NbRhNi2 (P4/mmm)

This crystal was derived from NbRhCo2 (P4/mmm) by replacing Co by Ni.

The geometry is from r2SCAN (our DFT code, 500 eV cutoff) under symmetry constraints. Values from the hybrid HSE06 (our DFT code) follow a separate relaxation.

Computing times, on virtual CPUs of a shared AMD EPYC server
Method | k-points | One run
r2SCAN (our DFT code) | 11×11×11 | 25 s on 1 CPU
rSCAN (VASP) | 11×11×11 | not given
HSE06 (our DFT code) | 9×9×9 | 30 s on 4 CPUs
One run is the wall time to compute the 4-atom cell from scratch, at fixed geometry with those k-points, plus any analysis of its bands, orbitals and charges, which differs between methods.

The properties listed below are for a state with no moment on Ni. The plasma energy is the unscreened one, from the bands' slopes on the Fermi surface, which was sampled on a fine grid of its own, and not on the k-mesh. It is not the plasmon's energy, which is shifted by transitions between bands. Among metals that have been measured, Drude fits to optical data mostly come within 10% of such values for simple and noble metals. They are up to about 40% lower for transition metals and their compounds, and lower still for strongly correlated ones. The mean over directions is a root mean square. The resistivity is only the part that phonons cause in a perfect, ordered crystal, by the Boltzmann equation with harmonic phonons and no thermal expansion. In tests, half of 74 compounds measured 1.1 to 2 times r2SCAN's value, or 1.2 to 2.1 times PBEsol's, in part from their defects. A quarter measured more, carbides often several times as much, and a few about a third less than was computed. The mean over directions is the inverse of the mean conductivity, and is near a polycrystal's value. HSE06 tends to make a metal's bands too wide and its moments too large, so a GGA is often nearer to measurement.

Property | r2SCAN | HSE06
Formation energy (eV/atom) | −0.373 | −0.390
Volume per atom (Å³) | 12.91 | 12.75
Resistivity from phonons at 300 K (mean over directions), in μΩ cm | 9.30 | n/a
Drude plasma energy (mean over directions), in eV | 2.94 | n/a

It has no band gap in r2SCAN, and the states at the Fermi level are mainly Nb d and Ni d. It has none in HSE06 either.

At 0 K, r2SCAN finds no imaginary vibration in a supercell of 256 atoms, though the machine-learned potential SevenNet-l3i5 finds it unstable, with imaginary vibration in a supercell of 32 atoms (down to 38i cm⁻¹).

The crystal is tetragonal (P4/mmm). Its primitive cell in extended XYZ format, in Å:
4
Lattice="3.6956 0 0 0 3.6956 0 0 0 3.7803" pbc="T T T"
Ni 0 1.848 1.89
Ni 1.848 0 1.89
Nb 0 0 0
Rh 1.848 1.848 0